Relaxed structures: SnPtS2Se2

In SnPtS2Se2, every Sn atom was replaced by Ti, Zr or Hf. Each began in the structure of SnPtS2Se2, and the atoms and the lattice relaxed within its symmetry.

SnPtS2Se2 (P2/m), relaxed in optB88-vdW (SIESTA):
{"group": "P2/m", "cell": {"a": 5.681, "b": 3.785, "c": 6.501, "beta": 91.25}, "sites": [["Pt", "1f", 0, 0.5, 0.5], ["S", "2n", 0.2431, 0.5, 0.1962], ["Se", "2m", 0.2591, 0, 0.6522], ["Sn", "1a", 0, 0, 0]]}

HfPtS2Se2 (P2/m), unstable to distortion according to a learned potential, relaxed in r2SCAN+rVV10 (VASP):
{"group": "P2/m", "cell": {"a": 6.064, "b": 3.663, "c": 6.07, "beta": 94.94}, "sites": [["Hf", "1a", 0, 0, 0], ["Pt", "1e", 0.5, 0.5, 0], ["S", "2n", 0.1941, 0.5, 0.2335], ["Se", "2m", 0.3365, 0, 0.7469]]}

HfPtS2Se2 (P2/m), unstable to distortion according to a learned potential, relaxed in optB88-vdW (SIESTA):
{"group": "P2/m", "cell": {"a": 6.056, "b": 3.699, "c": 6.121, "beta": 94.65}, "sites": [["Hf", "1a", 0, 0, 0], ["Pt", "1f", 0, 0.5, 0.5], ["S", "2n", 0.2371, 0.5, 0.1907], ["Se", "2m", 0.262, 0, 0.6666]]}

TiPtS2Se2 (P2/m), held on the lattice of SnPtS2Se2, relaxed in PBE+D3(BJ) (VASP):
{"group": "P2/m", "cell": {"a": 5.424, "b": 3.734, "c": 6.403, "beta": 91.07}, "sites": [["Pt", "1f", 0, 0.5, 0.5], ["S", "2n", 0.2293, 0.5, 0.1767], ["Se", "2m", 0.2589, 0, 0.6636], ["Ti", "1a", 0, 0, 0]]}
